Tetragonal CaSnF2I2 from first principles

CaSnF2I2 was derived from PbSnF2Cl2 (P4mm; itself made from PbFBr by substitution) by replacing Cl by I, then replacing Pb by Ca.

We optimised the atoms and lattice with plane-wave rev-vdW-DF2 in VASP, keeping the symmetry. We then ran the hybrid PBE0@PBE (GPAW) and SCAN (GPAW) on the result.

Computing times, on virtual CPUs of a shared server
Method | k-points | One run
rev-vdW-DF2 (VASP) | 6×6×3 | not given
SCAN (GPAW) | 6×6×3 | 2.2 min on 2 CPUs
PBE0@PBE (GPAW) | 3×3×2 | 29 s on 2 CPUs
One run is the wall time to compute the 6-atom cell from scratch, at fixed geometry with those k-points, plus any analysis of its bands, orbitals and charges, which differs between methods.

The PBE0@PBE k-mesh misses a band edge, which was reached by a step of 0.16 eV along the rev-vdW-DF2 bands. Spin-orbit coupling is left out of the properties listed below, though the crystal holds I. The formation energy's elemental references include the I2 molecule.

The crystal is tetragonal (P4mm). Its primitive cell in JSON:
{"lattice_angstrom": [[4.0659, 0.0, 0.0], [0.0, 4.0659, 0.0], [0.0, 0.0, 9.0017]], "species": ["F", "F", "I", "I", "Sn", "Ca"], "fractional": [[0.5, 0.0, 0.9903], [0.0, 0.5, 0.9903], [0.5, 0.5, 0.6715], [0.0, 0.0, 0.3336], [0.5, 0.5, 0.1577], [0.0, 0.0, 0.8566]]}

Property | Method and value
Band gap (eV) | rev-vdW-DF2 gives 2.05, PBE0@PBE gives 3.61, SCAN gives 2.39
Formation energy (eV/atom) | rev-vdW-DF2 gives −2.314
Volume per atom (Å³) | rev-vdW-DF2 gives 24.80
Harmonic-mean electron mass (m_e) | rev-vdW-DF2 gives 0.417, SCAN gives 0.432
Harmonic-mean hole mass (m_e) | rev-vdW-DF2 gives 0.99

In rev-vdW-DF2 the gap is indirect; the valence edge is mainly I p; the conduction edge is mainly Sn p.

At 0 K, local-orbital LDA in the program SIESTA finds no imaginary vibration at the zone centre.